Relaxed structures: In3Ga2AlN6

One point defect at a time was put into In3Ga2AlN6: N vacancy (site 2 of 6); In vacancy (site 1 of 3). The perfect cell has 36 atoms. Its lattice was held, and the atoms relaxed.

A neutral N vacancy (site 2 of 6) in In3Ga2AlN6 (P3m1), 36-atom cell, spin-polarized, relaxed in PBE (Quantum ESPRESSO):
{"group": "P31m", "cell": {"a": 5.846, "c": 16.597}, "sites": [["Al", "1a", 0, 0, 0.6556], ["Al", "2b", "1/3", "2/3", 0.6568], ["Ga", "3c", 0, 0.3332, 0.5056], ["Ga", "3c", 0, 0.3355, 0.1705], ["In", "1a", 0, 0, 0.0102], ["In", "1a", 0, 0, 0.3381], ["In", "2b", "1/3", "2/3", 0.3388], ["In", "2b", "1/3", "2/3", 0.9993], ["In", "3c", 0, 0.3061, 0.8212], ["N", "1a", 0, 0, 0.2048], ["N", "1a", 0, 0, 0.5416], ["N", "2b", "1/3", "2/3", 0.2061], ["N", "2b", "1/3", "2/3", 0.5423], ["N", "2b", "1/3", "2/3", 0.8682], ["N", "3c", 0, 0.333, 0.388], ["N", "3c", 0, 0.3334, 0.6878], ["N", "3c", 0, 0.3387, 0.0518]]}

A neutral In vacancy (site 1 of 3) in In3Ga2AlN6 (P3m1), 36-atom cell, spin-polarized, relaxed in PBE (Quantum ESPRESSO):
{"group": "P31m", "cell": {"a": 5.846, "c": 16.597}, "sites": [["Al", "3c", 0, 0.6661, 0.6564], ["Ga", "1a", 0, 0, 0.1707], ["Ga", "1a", 0, 0, 0.5063], ["Ga", "2b", "1/3", "2/3", 0.1699], ["Ga", "2b", "1/3", "2/3", 0.5052], ["In", "2b", "1/3", "2/3", 0.8192], ["In", "3c", 0, 0.6671, 0.3386], ["In", "3c", 0, 0.6692, 0.0024], ["N", "1a", 0, 0, 0.0537], ["N", "1a", 0, 0, 0.3884], ["N", "1a", 0, 0, 0.6774], ["N", "2b", "1/3", "2/3", 0.0526], ["N", "2b", "1/3", "2/3", 0.3878], ["N", "2b", "1/3", "2/3", 0.6877], ["N", "3c", 0, 0.6571, 0.874], ["N", "3c", 0, 0.6652, 0.5414], ["N", "3c", 0, 0.6664, 0.2064]]}
